V3PdCu3Mg (P4mm)

This crystal was derived from V3PdCu3Zn (P4mm; itself made from AuCu3 by substitution) by replacing Zn by Mg.

How was it computed?
VASP relaxed the cell in PBEsol, with PBE PAW potentials (Mg, V_sv, Cu, Pd), a 500 eV cutoff, Gaussian smearing of 0.1 eV. A copy was also relaxed with the machine-learned potential PET-MAD-S 1.6 and revPBE (GPAW).

Computing times, on virtual CPUs of a shared server
Method | k-points | One run
PBEsol (VASP) | 11×11×6 | not given
revPBE (GPAW) | 11×11×6 | 2.4 min on 6 CPUs
SCAN (VASP) | 11×11×6 | not given
PET-MAD-S 1.6 | n/a | under 1 s on 1 CPU
One run is the wall time to compute the 8-atom cell from scratch, at fixed geometry with those k-points, plus any analysis of its bands, orbitals and charges, which differs between methods.

The density of states is a broadened average over interpolated bands, and can be 20% or more from the value at the Fermi level itself.

What does the calculation predict?
Method | Formation energy (eV/atom) | Volume per atom (Å³) | Bulk modulus (GPa) | Density of states at E_F (states/eV per atom)
PBEsol | 0.074 | 13.25 | n/a | 0.60
PET-MAD-S 1.6 | 0.076 | 13.55 | 126 | n/a
revPBE | 0.052 | 14.21 | n/a | 0.63

It has no band gap in PBEsol, and the states at the Fermi level are mainly V d.

What is known of its stability?
At 0 K, PET-MAD-S 1.6 finds no imaginary vibration in a supercell of 32 atoms. In PBEsol it is unstable against its elements.

Where are the atoms?
The crystal is tetragonal (P4mm). Its primitive cell in POSCAR format:
V3PdCu3Mg
1.0
3.7686 0 0
0 3.7686 0
0 0 7.4623
V Cu Mg Pd
3 3 1 1
Direct
0.5 0.5 0.9795
0.5 0 0.7467
0 0.5 0.7467
0.5 0 0.2575
0 0.5 0.2575
0.5 0.5 0.4911
0 0 0.0231
0 0 0.4979